Relaxed structures: In2Ga2P3As

In In2Ga2P3As, every Ga atom was replaced by B or Al. Each began in the structure of In2Ga2P3As, and the atoms and the lattice relaxed within its symmetry.

In2Al2P3As (Pmm2), relaxed in PBEsol (VASP):
{"group": "Pmm2", "cell": {"a": 4.036, "b": 8.101, "c": 5.718}, "sites": [["Al", "2g", 0, 0.2432, 0.0041], ["As", "1b", 0, 0.5, 0.7724], ["In", "1c", 0.5, 0, 0.5038], ["In", "1d", 0.5, 0.5, 0.4869], ["P", "1a", 0, 0, 0.7713], ["P", "2h", 0.5, 0.2458, 0.2287]]}

In2Al2P3As (Pmm2), held on the lattice of In2Ga2P3As, relaxed in PBEsol (VASP):
{"group": "Pmm2", "cell": {"a": 4.022, "b": 8.077, "c": 5.734}, "sites": [["Al", "2g", 0, 0.2432, 0.004], ["As", "1b", 0, 0.5, 0.7723], ["In", "1c", 0.5, 0, 0.5038], ["In", "1d", 0.5, 0.5, 0.4868], ["P", "1a", 0, 0, 0.7712], ["P", "2h", 0.5, 0.2458, 0.2289]]}
